Relaxed structures: Mo6IrNi

In Mo6IrNi, a fraction x of the Ir atoms was replaced by Rh. Every composition used one cell of 16 atoms with 2 of these sites, and the atoms and the lattice relaxed.

Mo6IrNi (Pm-3), relaxed in PBE (GPAW):
{"group": "Pm-3", "cell": {"a": 4.939}, "sites": [["Ir", "1b", 0.5, 0.5, 0.5], ["Mo", "6f", 0, 0.5, 0.2475], ["Ni", "1a", 0, 0, 0]]}

Mo6RhNi (Pm-3), relaxed in PBE (GPAW):
{"group": "Pm-3", "cell": {"a": 4.933}, "sites": [["Mo", "6f", 0, 0.5, 0.2476], ["Ni", "1a", 0, 0, 0], ["Rh", "1b", 0.5, 0.5, 0.5]]}
